Relaxed structures: Ti2TaNb3N6

Biaxial strain was applied to Ti2TaNb3N6 in the (100) plane. Positive strain is tensile. Indices refer to the conventional cell of the ordered crystal (Cm). The atoms and the rest of the lattice relaxed, so that the only stress is the imposed one.

Ti2TaNb3N6 (Cm), unstable to distortion according to a learned potential, relaxed in PBE (VASP):
{"group": "Cm", "cell": {"a": 13.477, "b": 3.079, "c": 6.192, "beta": 103.06}, "sites": [["N", "2a", 0.0004, 0, 0.9964], ["N", "2a", 0.0018, 0, 0.5049], ["N", "2a", 0.1614, 0.5, 0.8215], ["N", "2a", 0.1645, 0.5, 0.3422], ["N", "2a", 0.3331, 0, 0.6667], ["N", "2a", 0.3387, 0, 0.1686], ["Nb", "2a", 0.1705, 0, 0.0793], ["Nb", "2a", 0.329, 0.5, 0.4178], ["Nb", "2a", 0.3299, 0.5, 0.9109], ["Ta", "2a", 0.0029, 0.5, 0.2547], ["Ti", "2a", 0.1681, 0, 0.5937], ["Ti", "2a", 0.4996, 0, 0.7433]]}

Ti2TaNb3N6 (Cm), -2.4% biaxial strain in the (100) plane, relaxed in PBE (VASP):
{"group": "Cm", "cell": {"a": 13.593, "b": 3.005, "c": 6.043, "beta": 102.62}, "sites": [["N", "2a", 0.1588, 0.5, 0.8297], ["N", "2a", 0.1674, 0.5, 0.3337], ["N", "2a", 0.3352, 0, 0.6562], ["N", "2a", 0.3395, 0, 0.1794], ["N", "2a", 0.4992, 0.5, 0.4943], ["N", "2a", 0.4994, 0.5, 0.0061], ["Nb", "2a", 0.1716, 0, 0.0891], ["Nb", "2a", 0.1729, 0, 0.5836], ["Nb", "2a", 0.3281, 0.5, 0.9191], ["Ta", "2a", 0.495, 0, 0.7455], ["Ti", "2a", 0.0018, 0.5, 0.2559], ["Ti", "2a", 0.3312, 0.5, 0.4073]]}

Ti2TaNb3N6 (Cm), -1.2% biaxial strain in the (100) plane, relaxed in PBE (VASP):
{"group": "Cm", "cell": {"a": 13.53, "b": 3.042, "c": 6.117, "beta": 102.87}, "sites": [["N", "2a", 0.0005, 0, 0.9949], ["N", "2a", 0.0013, 0, 0.5054], ["N", "2a", 0.1612, 0.5, 0.821], ["N", "2a", 0.1645, 0.5, 0.3431], ["N", "2a", 0.3328, 0, 0.6665], ["N", "2a", 0.3396, 0, 0.1694], ["Nb", "2a", 0.1712, 0, 0.0802], ["Nb", "2a", 0.3283, 0.5, 0.4175], ["Nb", "2a", 0.3294, 0.5, 0.9109], ["Ta", "2a", 0.0036, 0.5, 0.2542], ["Ti", "2a", 0.1683, 0, 0.5928], ["Ti", "2a", 0.4991, 0, 0.7443]]}

Ti2TaNb3N6 (Cm), +1.2% biaxial strain in the (100) plane, relaxed in PBE (VASP):
{"group": "Cm", "cell": {"a": 13.415, "b": 3.116, "c": 6.266, "beta": 103.12}, "sites": [["N", "2a", 0.0002, 0, 0.9989], ["N", "2a", 0.0026, 0, 0.5052], ["N", "2a", 0.1611, 0.5, 0.8208], ["N", "2a", 0.1648, 0.5, 0.3404], ["N", "2a", 0.3329, 0, 0.6672], ["N", "2a", 0.3382, 0, 0.1684], ["Nb", "2a", 0.1704, 0, 0.0764], ["Nb", "2a", 0.3298, 0.5, 0.9114], ["Nb", "2a", 0.3303, 0.5, 0.419], ["Ta", "2a", 0.0023, 0.5, 0.2568], ["Ti", "2a", 0.1678, 0, 0.5953], ["Ti", "2a", 0.4996, 0, 0.7401]]}

Ti2TaNb3N6 (Cm), +2.4% biaxial strain in the (100) plane, relaxed in PBE (VASP):
{"group": "Cm", "cell": {"a": 13.344, "b": 3.153, "c": 6.34, "beta": 103.08}, "sites": [["N", "2a", 0.1627, 0.5, 0.8326], ["N", "2a", 0.167, 0.5, 0.3315], ["N", "2a", 0.3355, 0, 0.6653], ["N", "2a", 0.3407, 0, 0.1799], ["N", "2a", 0.495, 0.5, 0.4933], ["N", "2a", 0.4994, 0.5, 0.9924], ["Nb", "2a", 0.1665, 0, 0.5794], ["Nb", "2a", 0.1718, 0, 0.0882], ["Nb", "2a", 0.3283, 0.5, 0.929], ["Ta", "2a", 0.0001, 0.5, 0.7388], ["Ti", "2a", 0.0012, 0.5, 0.2704], ["Ti", "2a", 0.3318, 0.5, 0.3993]]}

Ti2TaNb3N6 (Cm), +2.4% biaxial strain in the (100) plane, other dimensions held, relaxed in PBE (VASP):
{"group": "Cm", "cell": {"a": 13.493, "b": 3.153, "c": 6.34, "beta": 103.36}, "sites": [["N", "2a", 0.1618, 0.5, 0.833], ["N", "2a", 0.1671, 0.5, 0.332], ["N", "2a", 0.3359, 0, 0.6639], ["N", "2a", 0.3405, 0, 0.179], ["N", "2a", 0.4959, 0.5, 0.494], ["N", "2a", 0.4993, 0.5, 0.9931], ["Nb", "2a", 0.1674, 0, 0.5802], ["Nb", "2a", 0.1722, 0, 0.0894], ["Nb", "2a", 0.3277, 0.5, 0.9265], ["Ta", "2a", 0.4997, 0, 0.7395], ["Ti", "2a", 0.0008, 0.5, 0.2691], ["Ti", "2a", 0.3317, 0.5, 0.4003]]}
